Relaxed structures: ScPtSn

In ScPtSn, a fraction x of the Pt atoms was replaced by Pd. Every composition used one cell of 9 atoms with 3 of these sites, and the atoms and the lattice relaxed.

ScPtSn (P-62m), unstable to distortion according to a learned potential, relaxed in r2SCAN (VASP):
{"group": "P-62m", "cell": {"a": 7.403, "c": 3.715}, "sites": [["Pt", "1a", 0, 0, 0], ["Pt", "2d", "1/3", "2/3", 0.5], ["Sc", "3f", 0, 0.6052, 0], ["Sn", "3g", 0, 0.2707, 0.5]]}

ScPtSn (P-62m), unstable to distortion according to a learned potential, relaxed in PBEsol (VASP):
{"group": "P-62m", "cell": {"a": 7.378, "c": 3.649}, "sites": [["Pt", "1a", 0, 0, 0], ["Pt", "2d", "1/3", "2/3", 0.5], ["Sc", "3f", 0, 0.6058, 0], ["Sn", "3g", 0, 0.2718, 0.5]]}

ScPtSn (P-62m), unstable to distortion according to a learned potential, relaxed in WC (Quantum ESPRESSO):
{"group": "P-62m", "cell": {"a": 7.378, "c": 3.663}, "sites": [["Pt", "1a", 0, 0, 0], ["Pt", "2d", "1/3", "2/3", 0.5], ["Sc", "3f", 0, 0.6056, 0], ["Sn", "3g", 0, 0.2717, 0.5]]}

ScPtSn (P-62m), unstable to distortion according to a learned potential, relaxed in MS2 (VASP):
{"group": "P-62m", "cell": {"a": 7.382, "c": 3.667}, "sites": [["Pt", "1a", 0, 0, 0], ["Pt", "2d", "1/3", "2/3", 0.5], ["Sc", "3f", 0, 0.6044, 0], ["Sn", "3g", 0, 0.2702, 0.5]]}

Sc3PdPt2Sn3 (P-62m), unstable to distortion according to a learned potential, relaxed in PBEsol (VASP):
{"group": "P-62m", "cell": {"a": 7.425, "c": 3.578}, "sites": [["Pd", "1a", 0, 0, 0], ["Pt", "2d", "1/3", "2/3", 0.5], ["Sc", "3f", 0, 0.6041, 0], ["Sn", "3g", 0, 0.2717, 0.5]]}

Sc3PdPt2Sn3 (P-62m), unstable to distortion according to a learned potential, relaxed in WC (Quantum ESPRESSO):
{"group": "P-62m", "cell": {"a": 7.439, "c": 3.577}, "sites": [["Pd", "1a", 0, 0, 0], ["Pt", "2d", "1/3", "2/3", 0.5], ["Sc", "3f", 0, 0.6043, 0], ["Sn", "3g", 0, 0.2724, 0.5]]}

Sc3PdPt2Sn3 (P-62m), unstable to distortion according to a learned potential, relaxed in MS2 (VASP):
{"group": "P-62m", "cell": {"a": 7.42, "c": 3.614}, "sites": [["Pd", "1a", 0, 0, 0], ["Pt", "2d", "1/3", "2/3", 0.5], ["Sc", "3f", 0, 0.6022, 0], ["Sn", "3g", 0, 0.2698, 0.5]]}

Sc3Pd2PtSn3 (P-6), relaxed in PBEsol (VASP):
{"group": "P-6", "cell": {"a": 7.445, "c": 3.559}, "sites": [["Pd", "1a", 0, 0, 0], ["Pd", "1d", "1/3", "2/3", 0.5], ["Pt", "1f", "2/3", "1/3", 0.5], ["Sc", "3j", 0.397, 0.3908, 0], ["Sn", "3k", 0.0058, 0.2761, 0.5]]}

ScPdSn (P-62m), relaxed in PBEsol (VASP):
{"group": "P-62m", "cell": {"a": 7.463, "c": 3.54}, "sites": [["Pd", "1a", 0, 0, 0], ["Pd", "2d", "1/3", "2/3", 0.5], ["Sc", "3f", 0, 0.6081, 0], ["Sn", "3g", 0, 0.2749, 0.5]]}

ScPdSn (P-62m), relaxed in WC (Quantum ESPRESSO):
{"group": "P-62m", "cell": {"a": 7.477, "c": 3.539}, "sites": [["Pd", "1a", 0, 0, 0], ["Pd", "2d", "1/3", "2/3", 0.5], ["Sc", "3f", 0, 0.6084, 0], ["Sn", "3g", 0, 0.2756, 0.5]]}

ScPdSn (P-62m), relaxed in MS2 (VASP):
{"group": "P-62m", "cell": {"a": 7.466, "c": 3.576}, "sites": [["Pd", "1a", 0, 0, 0], ["Pd", "2d", "1/3", "2/3", 0.5], ["Sc", "3f", 0, 0.6066, 0], ["Sn", "3g", 0, 0.2727, 0.5]]}
